Relaxed structures: MgCdSSe

One point defect at a time was put into MgCdSSe: Mg vacancy; Cd vacancy; Mg-on-Cd antisite. The perfect cell has 36 atoms. Its lattice was held, and the atoms relaxed.

A neutral Mg vacancy in MgCdSSe (P3m1), 36-atom cell, spin-polarized, relaxed in r2SCAN:
{"group": "R3m", "cell": {"a": 12.527, "c": 20.449}, "sites": [["Cd", "9b", 0.2104, 0.1052, 0.9959], ["Cd", "9b", 0.2214, 0.1107, 0.3232], ["Cd", "9b", 0.2219, 0.4438, 0.3274], ["Mg", "3a", 0, 0, 0.5054], ["Mg", "3a", 0, 0, 0.8392], ["Mg", "18c", 0.0004, 0.3346, 0.5057], ["S", "9b", 0.2157, 0.4315, 0.87], ["S", "9b", 0.2212, 0.1106, 0.5368], ["S", "9b", 0.2218, 0.1109, 0.8715], ["Se", "3a", 0, 0, 0.0577], ["Se", "3a", 0, 0, 0.3775], ["Se", "3a", 0, 0, 0.7115], ["Se", "18c", 0.0004, 0.3344, 0.711]]}

A neutral Mg vacancy in MgCdSSe (P3m1), 36-atom cell, spin-polarized, relaxed in PBE:
{"group": "R3m", "cell": {"a": 12.631, "c": 20.595}, "sites": [["Cd", "9b", 0.2104, 0.1052, 0.3292], ["Cd", "9b", 0.222, 0.4439, 0.6605], ["Cd", "9b", 0.2221, 0.111, 0.6563], ["Mg", "3a", 0, 0, 0.1729], ["Mg", "3a", 0, 0, 0.8388], ["Mg", "18c", 0.0007, 0.3324, 0.1728], ["S", "9b", 0.2153, 0.4307, 0.2033], ["S", "9b", 0.2213, 0.1106, 0.8699], ["S", "9b", 0.2216, 0.1108, 0.2048], ["Se", "3a", 0, 0, 0.0448], ["Se", "3a", 0, 0, 0.3908], ["Se", "3a", 0, 0, 0.7105], ["Se", "18c", 0.0003, 0.3342, 0.0444]]}

A neutral Cd vacancy in MgCdSSe (P3m1), 36-atom cell, spin-polarized, relaxed in r2SCAN:
{"group": "R3m", "cell": {"a": 12.527, "c": 20.449}, "sites": [["Cd", "3a", 0, 0, 0.219], ["Cd", "3a", 0, 0, 0.5501], ["Cd", "18c", 0.0031, 0.3269, 0.8847], ["Mg", "9b", 0.1084, 0.2167, 0.7284], ["Mg", "9b", 0.1094, 0.5547, 0.0616], ["Mg", "9b", 0.1102, 0.2204, 0.0587], ["S", "3a", 0, 0, 0.0951], ["S", "3a", 0, 0, 0.4255], ["S", "3a", 0, 0, 0.7577], ["S", "18c", 0.0012, 0.3343, 0.7596], ["Se", "9b", 0.0993, 0.1987, 0.9316], ["Se", "9b", 0.1085, 0.5542, 0.9335], ["Se", "9b", 0.11, 0.555, 0.2664]]}

A neutral Cd vacancy in MgCdSSe (P3m1), 36-atom cell, spin-polarized, relaxed in PBE:
{"group": "R3m", "cell": {"a": 12.631, "c": 20.595}, "sites": [["Cd", "3a", 0, 0, 0.2187], ["Cd", "3a", 0, 0, 0.5499], ["Cd", "18c", 0.0033, 0.3269, 0.8847], ["Mg", "9b", 0.1083, 0.2166, 0.7284], ["Mg", "9b", 0.1094, 0.5547, 0.062], ["Mg", "9b", 0.1104, 0.2207, 0.059], ["S", "3a", 0, 0, 0.0947], ["S", "3a", 0, 0, 0.4254], ["S", "3a", 0, 0, 0.757], ["S", "18c", 0.0012, 0.3341, 0.7596], ["Se", "9b", 0.0992, 0.1984, 0.9317], ["Se", "9b", 0.1088, 0.5544, 0.9336], ["Se", "9b", 0.1099, 0.5549, 0.2663]]}

A neutral Mg-on-Cd antisite in MgCdSSe (P3m1), 36-atom cell, relaxed in r2SCAN:
{"group": "R3m", "cell": {"a": 12.527, "c": 20.449}, "sites": [["Cd", "3a", 0, 0, 0.217], ["Cd", "3a", 0, 0, 0.5508], ["Cd", "18c", 0.0003, 0.3327, 0.8843], ["Mg", "3a", 0, 0, 0.8839], ["Mg", "9b", 0.1108, 0.2215, 0.7277], ["Mg", "9b", 0.111, 0.222, 0.059], ["Mg", "9b", 0.1111, 0.2222, 0.3936], ["S", "3a", 0, 0, 0.0925], ["S", "3a", 0, 0, 0.4263], ["S", "3a", 0, 0, 0.7635], ["S", "18c", 0.0001, 0.3337, 0.7594], ["Se", "9b", 0.108, 0.216, 0.9321], ["Se", "9b", 0.111, 0.222, 0.601], ["Se", "9b", 0.1111, 0.5556, 0.9337]]}

A neutral Mg-on-Cd antisite in MgCdSSe (P3m1), 36-atom cell, relaxed in PBE:
{"group": "R3m", "cell": {"a": 12.631, "c": 20.595}, "sites": [["Cd", "3a", 0, 0, 0.217], ["Cd", "3a", 0, 0, 0.5508], ["Cd", "18c", 0.0003, 0.3326, 0.8843], ["Mg", "3a", 0, 0, 0.8837], ["Mg", "9b", 0.1108, 0.2216, 0.7279], ["Mg", "9b", 0.111, 0.222, 0.0593], ["Mg", "9b", 0.1111, 0.5555, 0.0605], ["S", "3a", 0, 0, 0.0924], ["S", "3a", 0, 0, 0.4261], ["S", "3a", 0, 0, 0.7634], ["S", "18c", 0.0001, 0.3337, 0.7593], ["Se", "9b", 0.1079, 0.2158, 0.9321], ["Se", "9b", 0.111, 0.5555, 0.9336], ["Se", "9b", 0.111, 0.222, 0.601]]}
